Relaxed structures: IrO2

The amount of H in IrO2 was varied, by putting it in place of one O atom in cells of 48, 24 and 12 atoms. In each cell the atoms and the lattice relaxed.

IrO2 (Pa-3), relaxed in optB86b-vdW (VASP):
{"group": "Pa-3", "cell": {"a": 4.91}, "sites": [["Ir", "4a", 0, 0, 0], ["O", "8c", 0.1499, 0.6499, 0.8501]]}

IrO2 (Pa-3), relaxed in LAK (VASP):
{"group": "Pa-3", "cell": {"a": 4.952}, "sites": [["Ir", "4a", 0, 0, 0], ["O", "8c", 0.1513, 0.6513, 0.8487]]}

IrO2 (Pa-3), relaxed in HISS+SOC (our DFT code):
{"group": "Pa-3", "cell": {"a": 4.848}, "sites": [["Ir", "4a", 0, 0, 0], ["O", "8c", 0.1527, 0.6527, 0.8473]]}

H substituting for O in IrO2 (Pa-3), 3.12% H, relaxed in r2SCAN (our DFT code):
{"group": "R3", "cell": {"a": 13.766, "c": 8.47}, "sites": [["H", "3a", 0, 0, 0.3491], ["Ir", "3a", 0, 0, 0.9989], ["Ir", "9b", 0.0003, 0.2506, 0.0005], ["Ir", "9b", 0.0004, 0.7498, 0.0006], ["Ir", "9b", 0.0835, 0.9163, 0.6668], ["Ir", "9b", 0.1628, 0.0811, 0.3332], ["Ir", "9b", 0.1666, 0.833, 0.3334], ["O", "3a", 0, 0, 0.647], ["O", "9b", 0.0173, 0.8835, 0.8831], ["O", "9b", 0.0174, 0.3842, 0.884], ["O", "9b", 0.0334, 0.8163, 0.2167], ["O", "9b", 0.0504, 0.6997, 0.4503], ["O", "9b", 0.0514, 0.1996, 0.4504], ["O", "9b", 0.1324, 0.0165, 0.1164], ["O", "9b", 0.1486, 0.4493, 0.4501], ["O", "9b", 0.1671, 0.8327, 0.6825], ["O", "9b", 0.1673, 0.8326, 0.9835], ["O", "9b", 0.1848, 0.717, 0.2168]]}

H substituting for O in IrO2 (Pa-3), 3.12% H, relaxed in PBEsol (our DFT code):
{"group": "R3", "cell": {"a": 13.713, "c": 8.438}, "sites": [["H", "3a", 0, 0, 0.3518], ["Ir", "3a", 0, 0, 0.9988], ["Ir", "9b", 0.0004, 0.2506, 0.0005], ["Ir", "9b", 0.0005, 0.75, 0.0006], ["Ir", "9b", 0.0835, 0.9163, 0.6667], ["Ir", "9b", 0.162, 0.0805, 0.3332], ["Ir", "9b", 0.1666, 0.833, 0.3334], ["O", "3a", 0, 0, 0.6466], ["O", "9b", 0.0167, 0.8833, 0.8828], ["O", "9b", 0.0171, 0.3841, 0.8838], ["O", "9b", 0.0334, 0.8168, 0.2167], ["O", "9b", 0.0501, 0.6998, 0.4505], ["O", "9b", 0.0513, 0.1998, 0.4507], ["O", "9b", 0.1321, 0.0159, 0.1167], ["O", "9b", 0.1489, 0.4495, 0.4502], ["O", "9b", 0.167, 0.8328, 0.9826], ["O", "9b", 0.1672, 0.8327, 0.683], ["O", "9b", 0.1848, 0.7169, 0.2164]]}

H substituting for O in IrO2 (Pa-3), 3.12% H, relaxed in HSE06 (our DFT code):
{"group": "R3", "cell": {"a": 13.691, "c": 8.411}, "sites": [["H", "3a", 0, 0, 0.3501], ["Ir", "3a", 0, 0, 0.999], ["Ir", "9b", 0, 0.2506, 0.0007], ["Ir", "9b", 0.0001, 0.7494, 0.0005], ["Ir", "9b", 0.0833, 0.9163, 0.6669], ["Ir", "9b", 0.163, 0.0815, 0.333], ["Ir", "9b", 0.1667, 0.8331, 0.3332], ["O", "3a", 0, 0, 0.6478], ["O", "9b", 0.0173, 0.3841, 0.8842], ["O", "9b", 0.0174, 0.8834, 0.8836], ["O", "9b", 0.0333, 0.8161, 0.2164], ["O", "9b", 0.0506, 0.7, 0.4499], ["O", "9b", 0.0513, 0.1993, 0.4503], ["O", "9b", 0.1327, 0.0168, 0.1163], ["O", "9b", 0.1487, 0.4493, 0.4501], ["O", "9b", 0.1667, 0.833, 0.6822], ["O", "9b", 0.1675, 0.8323, 0.9838], ["O", "9b", 0.1848, 0.717, 0.2166]]}

H substituting for O in IrO2 (Pa-3), 6.25% H, relaxed in r2SCAN (our DFT code):
{"group": "R3", "cell": {"a": 6.867, "c": 16.963}, "sites": [["H", "3a", 0, 0, 0.1745], ["Ir", "3a", 0, 0, 0.5003], ["Ir", "3a", 0, 0, 0.9994], ["Ir", "9b", 0.1668, 0.3339, 0.3337], ["Ir", "9b", 0.17, 0.3401, 0.8338], ["O", "3a", 0, 0, 0.3233], ["O", "3a", 0, 0, 0.6743], ["O", "3a", 0, 0, 0.8227], ["O", "9b", 0.0343, 0.768, 0.4418], ["O", "9b", 0.0353, 0.7671, 0.9416], ["O", "9b", 0.1021, 0.3986, 0.2256], ["O", "9b", 0.1024, 0.4017, 0.7253]]}

H substituting for O in IrO2 (Pa-3), 6.25% H, relaxed in PBEsol (our DFT code):
{"group": "R3", "cell": {"a": 6.844, "c": 16.885}, "sites": [["H", "3a", 0, 0, 0.1754], ["Ir", "3a", 0, 0, 0.5003], ["Ir", "3a", 0, 0, 0.9994], ["Ir", "9b", 0.1669, 0.3339, 0.3338], ["Ir", "9b", 0.1702, 0.3413, 0.8338], ["O", "3a", 0, 0, 0.3231], ["O", "3a", 0, 0, 0.6744], ["O", "3a", 0, 0, 0.8216], ["O", "9b", 0.0331, 0.767, 0.4418], ["O", "9b", 0.0351, 0.7668, 0.9414], ["O", "9b", 0.1015, 0.3987, 0.2257], ["O", "9b", 0.1021, 0.4024, 0.7255]]}

H substituting for O in IrO2 (Pa-3), 6.25% H, relaxed in HSE06 (our DFT code):
{"group": "R3", "cell": {"a": 6.828, "c": 16.859}, "sites": [["H", "3a", 0, 0, 0.175], ["Ir", "3a", 0, 0, 0.5001], ["Ir", "3a", 0, 0, 0.9993], ["Ir", "9b", 0.1668, 0.3339, 0.3336], ["Ir", "9b", 0.1693, 0.8298, 0.8336], ["O", "3a", 0, 0, 0.3233], ["O", "3a", 0, 0, 0.6746], ["O", "3a", 0, 0, 0.8249], ["O", "9b", 0.0351, 0.7671, 0.9417], ["O", "9b", 0.0355, 0.7687, 0.4417], ["O", "9b", 0.1025, 0.3985, 0.2254], ["O", "9b", 0.1026, 0.4015, 0.725]]}

H substituting for O in IrO2 (Pa-3), 12.5% H, relaxed in r2SCAN (our DFT code):
{"group": "R3", "cell": {"a": 6.816, "c": 8.515}, "sites": [["H", "3a", 0, 0, 0.351], ["Ir", "3a", 0, 0, 0.9999], ["Ir", "9b", 0.0075, 0.504, 0.0023], ["O", "3a", 0, 0, 0.634], ["O", "9b", 0.0355, 0.7704, 0.1197], ["O", "9b", 0.1008, 0.4005, 0.5497]]}

H substituting for O in IrO2 (Pa-3), 12.5% H, relaxed in PBEsol (our DFT code):
{"group": "R3", "cell": {"a": 6.793, "c": 8.472}, "sites": [["H", "3a", 0, 0, 0.3534], ["Ir", "3a", 0, 0, 0.9998], ["Ir", "9b", 0.0084, 0.5047, 0.0023], ["O", "3a", 0, 0, 0.6316], ["O", "9b", 0.0346, 0.7699, 0.12], ["O", "9b", 0.0999, 0.4003, 0.5494]]}

H substituting for O in IrO2 (Pa-3), 12.5% H, relaxed in optB86b-vdW (VASP):
{"group": "R3", "cell": {"a": 6.856, "c": 8.562}, "sites": [["H", "3a", 0, 0, 0.3525], ["Ir", "3a", 0, 0, 0.9999], ["Ir", "9b", 0.0084, 0.5047, 0.0026], ["O", "3a", 0, 0, 0.6306], ["O", "9b", 0.0338, 0.7695, 0.1204], ["O", "9b", 0.0994, 0.4009, 0.5493]]}

H substituting for O in IrO2 (Pa-3), 12.5% H, relaxed in LAK (VASP):
{"group": "R3", "cell": {"a": 6.931, "c": 8.627}, "sites": [["H", "3a", 0, 0, 0.35], ["Ir", "3a", 0, 0, 0.0002], ["Ir", "9b", 0.0055, 0.5028, 0.0024], ["O", "3a", 0, 0, 0.6334], ["O", "9b", 0.0361, 0.7704, 0.1196], ["O", "9b", 0.1013, 0.401, 0.5501]]}

H substituting for O in IrO2 (Pa-3), 12.5% H, relaxed in HSE06 (our DFT code):
{"group": "R3", "cell": {"a": 6.778, "c": 8.465}, "sites": [["H", "3a", 0, 0, 0.353], ["Ir", "3a", 0, 0, 0.9993], ["Ir", "9b", 0.0072, 0.5034, 0.0015], ["O", "3a", 0, 0, 0.6385], ["O", "9b", 0.0359, 0.7708, 0.1188], ["O", "9b", 0.1011, 0.4002, 0.5495]]}

H substituting for O in IrO2 (Pa-3), 12.5% H, relaxed in HISS+SOC (our DFT code):
{"group": "R3", "cell": {"a": 6.765, "c": 8.487}, "sites": [["H", "3a", 0, 0, 0.3529], ["Ir", "3a", 0, 0, 0.9987], ["Ir", "9b", 0.0074, 0.5034, 0.001], ["O", "3a", 0, 0, 0.6438], ["O", "9b", 0.0378, 0.7745, 0.1171], ["O", "9b", 0.1046, 0.4015, 0.5501]]}
